Relaxed structures: Ti2Au3In3

Hydrostatic pressure was applied to Ti2Au3In3. The atoms and the lattice relaxed at each pressure.

Ti2Au3In3 (Amm2), at 1.5 GPa, relaxed in PBEsol (VASP):
{"group": "Amm2", "cell": {"a": 4.708, "b": 6.079, "c": 10.098}, "sites": [["Au", "2b", 0.5, 0, 0.1739], ["Au", "4d", 0, 0.2379, 0.5837], ["In", "2a", 0, 0, 0.8296], ["In", "4e", 0.5, 0.2448, 0.4224], ["Ti", "2a", 0, 0, 0.3173], ["Ti", "2b", 0.5, 0, 0.6671]]}

Ti2Au3In3 (Amm2), at 3 GPa, relaxed in PBEsol (VASP):
{"group": "Amm2", "cell": {"a": 4.693, "b": 6.05, "c": 10.06}, "sites": [["Au", "2b", 0.5, 0, 0.1737], ["Au", "4d", 0, 0.2384, 0.5836], ["In", "2a", 0, 0, 0.8296], ["In", "4e", 0.5, 0.2448, 0.4222], ["Ti", "2a", 0, 0, 0.318], ["Ti", "2b", 0.5, 0, 0.6671]]}

Ti2Au3In3 (Amm2), at 4.5 GPa, relaxed in PBEsol (VASP):
{"group": "Amm2", "cell": {"a": 4.68, "b": 6.022, "c": 10.026}, "sites": [["Au", "2b", 0.5, 0, 0.1735], ["Au", "4d", 0, 0.2388, 0.5835], ["In", "2a", 0, 0, 0.8296], ["In", "4e", 0.5, 0.2449, 0.422], ["Ti", "2a", 0, 0, 0.3186], ["Ti", "2b", 0.5, 0, 0.6672]]}

Ti2Au3In3 (Amm2), at 6 GPa, relaxed in PBEsol (VASP):
{"group": "Amm2", "cell": {"a": 4.667, "b": 5.996, "c": 9.993}, "sites": [["Au", "2b", 0.5, 0, 0.1733], ["Au", "4d", 0, 0.2393, 0.5835], ["In", "2a", 0, 0, 0.8297], ["In", "4e", 0.5, 0.245, 0.4218], ["Ti", "2a", 0, 0, 0.3192], ["Ti", "2b", 0.5, 0, 0.6672]]}
